Tetragonal MoCo3Si2 from first principles

MoCo3Si2 was derived from MoRu3Si2 (P4/mmm) by replacing Ru by Co.

r2SCAN: meta-GGA DFT (VASP), gave the structure
PBEsol: plane-wave DFT (VASP), relaxed for itself
PBEsol+SOC: plane-wave DFT (VASP), at the r2SCAN geometry

Computing times, on virtual CPUs of a shared Intel Xeon server
Method | k-points | One run
r2SCAN (VASP) | 13×13×4 | 6.4 min on 2 CPUs
PBEsol (VASP) | 13×13×4 | 3.5 min on 1 CPU
PBEsol+SOC (VASP) | 13×13×4 | 4 min on 2 CPUs
One run is the wall time to compute the 6-atom cell from scratch, at fixed geometry with those k-points, plus any analysis of its bands, orbitals and charges, which differs between methods.

r2SCAN tends to overstate a metal's moments. Bulk MoCo3Si2 was computed with parallel spins. At its relaxed geometry under PBEsol, the lower of two antiparallel starts ends within 15 meV per magnetic atom, so the true order is left open. That test may not hold for r2SCAN, which finds much larger moments.

The crystal is tetragonal (P4/mmm). Its primitive cell in extended XYZ format, in Å:
6
Lattice="2.7204 0 0 0 2.7204 0 0 0 9.0742" pbc="T T T"
Si 0 0 3.119
Si 0 0 5.956
Mo 0 0 0
Co 1.36 1.36 4.537
Co 1.36 1.36 1.853
Co 1.36 1.36 7.221

At 0 K, PBEsol finds no imaginary vibration at the zone centre.

Property | r2SCAN | PBEsol | PBEsol+SOC
Formation energy (eV/atom) | −0.297 | −0.445 | n/a
Spin moment per atom (μB) | 0.39 | 0.23 | 0.26
Volume per atom (Å³) | 11.19 | 11.06 | n/a
Bulk modulus (GPa) | 254 | 257 | n/a

It has no band gap in r2SCAN, and the states at the Fermi level are mainly Co d and Mo d. All-electron LDA in the program FLEUR disagrees on the spin moment per atom, giving 0.00 μB. The machine-learned potential SevenNet-l3i5 disagrees on the bulk modulus, giving 325 GPa. r2SCAN-L in the program VASP has no result, as it failed a test of convergence.